Computed properties of NiMo2Si2 (C2/m)

NiMo2Si2 was modelled from CoTi2Si2 (C2/m) by replacing Ti by Mo, then replacing Co by Ni.

How was it computed?
VASP relaxed the cell in r2SCAN, with PBE PAW potentials (Si, Ni, Mo_sv), a 450 eV cutoff, Gaussian smearing of 0.1 eV. A copy was also relaxed with PBEsol (VASP) and the machine-learned potential PET-OMat-S.

Computing times, on virtual CPUs of a shared Intel Xeon server
Method | k-points | One run
r2SCAN (VASP) | 9×9×4 | 4.6 min on 12 CPUs
PBEsol (VASP) | 9×9×4 | 3.2 min on 2 CPUs
PET-OMat-S | n/a | under 1 s on 1 CPU
One run is the wall time to compute the 10-atom cell from scratch, at fixed geometry with those k-points, plus any analysis of its bands, orbitals and charges, which differs between methods.

The properties listed below are for a state with no moment on Ni. The density of states is a broadened average over interpolated bands, and can be 20% or more from the value at the Fermi level itself.

What does the calculation predict?
Property | r2SCAN | PBEsol | PET-OMat-S
Formation energy (eV/atom) | −0.357 | −0.420 | −0.346
Volume per atom (Å³) | 13.23 | 13.11 | 13.46
Bulk modulus (GPa) | n/a | n/a | 214
Density of states at E_F (states/eV per atom) | 0.44 | 0.53 | n/a

It has no band gap in r2SCAN, and the states at the Fermi level are mainly Mo d.

What is known of its stability?
At 0 K, PET-OMat-S finds it unstable, with imaginary vibration in a supercell of 80 atoms (down to 93i cm⁻¹).

Where are the atoms?
The crystal is monoclinic (C2/m). Its primitive cell in JSON:
{"lattice_angstrom": [[4.8413, -1.7603, -0.0061], [4.8413, 1.7603, -0.0061], [-4.3131, 0.0, 7.7701]], "species": ["Si", "Si", "Si", "Si", "Mo", "Mo", "Mo", "Mo", "Ni", "Ni"], "fractional": [[0.3597, 0.3597, 0.9326], [0.6403, 0.6403, 0.0674], [0.4793, 0.4793, 0.6184], [0.5207, 0.5207, 0.3816], [0.0227, 0.0227, 0.1828], [0.9773, 0.9773, 0.8172], [0.1876, 0.1876, 0.5923], [0.8124, 0.8124, 0.4077], [0.2872, 0.2872, 0.1414], [0.7128, 0.7128, 0.8586]]}